Relaxed structures: NbTa3P4

A uniaxial stress strained NbTa3P4 along [100]. Positive strain is tensile. Indices refer to the conventional cell of the ordered crystal (Pm). The atoms and the rest of the lattice relaxed, so that the only stress is the imposed one.

NbTa3P4 (Pm), relaxed in PBE (GPAW):
{"group": "Pm", "cell": {"a": 6.046, "b": 3.359, "c": 6.419, "beta": 90.02}, "sites": [["Nb", "1b", 0.4948, 0.5, 0.8065], ["P", "1a", 0.2016, 0, 0.9294], ["P", "1a", 0.7021, 0, 0.5695], ["P", "1b", 0.2984, 0.5, 0.4296], ["P", "1b", 0.7984, 0.5, 0.0706], ["Ta", "1a", 0.0051, 0, 0.3063], ["Ta", "1a", 0.5051, 0, 0.1942], ["Ta", "1b", 0.9946, 0.5, 0.6939]]}

NbTa3P4 (Pm), -2.4% uniaxial strain along [100], relaxed in PBE (GPAW):
{"group": "Pm", "cell": {"a": 5.9, "b": 3.36, "c": 6.506, "beta": 90.01}, "sites": [["Nb", "1b", 0.4946, 0.5, 0.8081], ["P", "1a", 0.1958, 0, 0.9313], ["P", "1a", 0.6962, 0, 0.5675], ["P", "1b", 0.3043, 0.5, 0.4316], ["P", "1b", 0.8042, 0.5, 0.0689], ["Ta", "1a", 0.0054, 0, 0.3079], ["Ta", "1a", 0.5052, 0, 0.1924], ["Ta", "1b", 0.9942, 0.5, 0.6922]]}

NbTa3P4 (Pm), -1.2% uniaxial strain along [100], relaxed in PBE (GPAW):
{"group": "Pm", "cell": {"a": 5.972, "b": 3.359, "c": 6.465, "beta": 90.01}, "sites": [["Nb", "1b", 0.4947, 0.5, 0.8074], ["P", "1a", 0.1985, 0, 0.9305], ["P", "1a", 0.699, 0, 0.5684], ["P", "1b", 0.3015, 0.5, 0.4307], ["P", "1b", 0.8014, 0.5, 0.0697], ["Ta", "1a", 0.0053, 0, 0.3072], ["Ta", "1a", 0.5051, 0, 0.1931], ["Ta", "1b", 0.9944, 0.5, 0.6929]]}

NbTa3P4 (Pm), +1.2% uniaxial strain along [100], relaxed in PBE (GPAW):
{"group": "Pm", "cell": {"a": 6.117, "b": 3.363, "c": 6.365, "beta": 90.02}, "sites": [["Nb", "1b", 0.4948, 0.5, 0.8051], ["P", "1a", 0.2051, 0, 0.928], ["P", "1a", 0.7057, 0, 0.5709], ["P", "1b", 0.2948, 0.5, 0.4281], ["P", "1b", 0.7949, 0.5, 0.0718], ["Ta", "1a", 0.0049, 0, 0.3048], ["Ta", "1a", 0.505, 0, 0.1958], ["Ta", "1b", 0.9947, 0.5, 0.6954]]}

NbTa3P4 (Pm), +2.4% uniaxial strain along [100], relaxed in PBE (GPAW):
{"group": "Pm", "cell": {"a": 6.19, "b": 3.37, "c": 6.297, "beta": 90.02}, "sites": [["Nb", "1b", 0.4949, 0.5, 0.8027], ["P", "1a", 0.2096, 0, 0.9261], ["P", "1a", 0.7102, 0, 0.573], ["P", "1b", 0.2903, 0.5, 0.4261], ["P", "1b", 0.7905, 0.5, 0.0737], ["Ta", "1a", 0.0047, 0, 0.3024], ["Ta", "1a", 0.5049, 0, 0.1983], ["Ta", "1b", 0.995, 0.5, 0.6978]]}

NbTa3P4 (Pm), +2.4% uniaxial strain along [100], other dimensions held, relaxed in PBE (GPAW):
{"group": "Pm", "cell": {"a": 6.19, "b": 3.36, "c": 6.419, "beta": 90.02}, "sites": [["Nb", "1b", 0.4957, 0.5, 0.8043], ["P", "1a", 0.2077, 0, 0.9281], ["P", "1a", 0.7084, 0, 0.5709], ["P", "1b", 0.292, 0.5, 0.4279], ["P", "1b", 0.7923, 0.5, 0.0719], ["Ta", "1a", 0.004, 0, 0.3041], ["Ta", "1a", 0.5042, 0, 0.1967], ["Ta", "1b", 0.9956, 0.5, 0.6961]]}
